Crystal record: Ta3MoGeP3 (Amm2)

This crystal was modelled from Ta3MoAsP3 (Amm2; itself made from TaP by substitution) by replacing As by Ge.

How was it computed?
Our DFT code relaxed the cell in r2SCAN, with our DFT code's soft PAW datasets, plane waves to 500 eV, Gaussian smearing of 0.1 eV. A copy was also relaxed with PBEsol (our DFT code).

Computing times, on virtual CPUs of a shared AMD EPYC server
Method | k-points | One run
r2SCAN (our DFT code) | 12×7×7 | 2.3 min on 1 CPU
PBEsol (our DFT code) | 12×7×7 | 74 s on 1 CPU
r2SCAN-L (VASP) | 12×7×7 | not given
r2SCAN+D3(BJ)-ATM (our DFT code) | 12×7×7 | 82 s on 1 CPU
HSE06 (our DFT code) | 10×6×6 | 2.7 min on 6 CPUs
One run is the wall time to compute the 8-atom cell from scratch, at fixed geometry with those k-points, plus any analysis of its bands, orbitals and charges, which differs between methods.

The formation energy's elemental references include orthorhombic P. The resistivity is only the part that phonons cause in a perfect, ordered crystal, by the Boltzmann equation with harmonic phonons and no thermal expansion. In tests, half of 74 compounds measured 1.1 to 2 times r2SCAN's value, or 1.2 to 2.1 times PBEsol's, in part from their defects. A quarter measured more, carbides often several times as much, and a few about a third less than was computed. Spin-orbit coupling is left out, and can matter with Ta: in tests with Ta, W, Re, Ir and Pt, leaving it out put the resistivity 4 to 36% low. The mean over directions is the inverse of the mean conductivity, and is near a polycrystal's value.

Where are the atoms?
{"space_group": "Amm2 (No. 38)", "abc_angstrom": [3.331, 6.624, 11.493], "angles": [90, 90, 90], "sites": [["P", "4e", 0.5, 0.2462, 0.2486], ["P", "2b", 0.5, 0, 0.4998], ["Ge", "2b", 0.5, 0, 0.0043], ["Mo", "2a", 0, 0, 0.1717], ["Ta", "4d", 0, 0.2433, 0.4133], ["Ta", "2a", 0, 0, 0.6671]]}

What is known of its stability?
At 0 K, r2SCAN finds no imaginary vibration in a supercell of 128 atoms.

What does the calculation predict?
Formation energy (eV/atom): r2SCAN gives −0.717, PBEsol gives −0.747
Volume per atom (Å³): r2SCAN gives 15.85, PBEsol gives 15.52
Resistivity from phonons at 300 K (mean over directions), in μΩ cm: r2SCAN gives 37.9, PBEsol gives 32.1
Bulk modulus (GPa): PBEsol gives 206

It has no band gap in r2SCAN, and the states at the Fermi level are mainly Ta d and Mo d. It has none in HSE06 either.